Hf6CuTeSe (P-6)

Hf6CuTeSe was derived from Ti6CuTe2 (P-62m) by replacing 50% of the Te by Se in an ordered pattern, then replacing Ti by Hf.

Method
Structure relaxed by r2SCAN in our DFT code. Relaxed separately: the hybrid HSE06 (our DFT code) and PBEsol (our DFT code).

Computing times, on virtual CPUs of a shared AMD EPYC server
Method | k-points | One run
r2SCAN (our DFT code) | 5×5×9 | 1.9 min on 1 CPU
r2SCAN (VASP) | 5×5×9 | not given
PBEsol (our DFT code) | 5×5×9 | 73 s on 1 CPU
rMS-RPBEl (VASP) | 5×5×9 | not given
r2SCAN+SOC (our DFT code) | 5×5×9 | 2.6 min on 2 CPUs
HISS+SOC (our DFT code) | 5×5×9 | 6.8 min on 16 CPUs
HSE06 (our DFT code) | 5×5×9 | 1.7 min on 8 CPUs
One run is the wall time to compute the 9-atom cell from scratch, at fixed geometry with those k-points, plus any analysis of its bands, orbitals and charges, which differs between methods.

HSE06 tends to make a metal's bands too wide and its moments too large, so a GGA is often nearer to measurement. The density of states is a broadened average over interpolated bands, and can be 20% or more from the value at the Fermi level itself.

Structure
The crystal is hexagonal (P-6). Its primitive cell in JSON:
{"lattice_angstrom": [[7.4505, 0.0, 0.0], [-3.7253, 6.4523, 0.0], [0.0, 0.0, 3.7008]], "species": ["Hf", "Hf", "Hf", "Hf", "Hf", "Hf", "Cu", "Se", "Te"], "fractional": [[0.4028, 0.9851, 0.0], [0.5824, 0.5972, 0.0], [0.0149, 0.4176, 0.0], [0.7537, 0.994, 0.5], [0.2403, 0.2463, 0.5], [0.006, 0.7597, 0.5], [0.0, 0.0, 0.0], [0.3333, 0.6667, 0.5], [0.6667, 0.3333, 0.5]]}

Properties
Formation energy (eV/atom): r2SCAN gives −0.492, HSE06 gives −0.485, PBEsol gives −0.494
Volume per atom (Å³): r2SCAN gives 19.77, HSE06 gives 19.86, PBEsol gives 19.30
Density of states at E_F (states/eV per atom): r2SCAN gives 0.45, HSE06 gives 0.37, PBEsol gives 0.50

It has no band gap in r2SCAN, and the states at the Fermi level are mainly Hf d. It has none in HISS+SOC or HSE06 either.

Stability
At 0 K, the machine-learned potential SevenNet-l3i5 finds no imaginary vibration in a supercell of 18 atoms.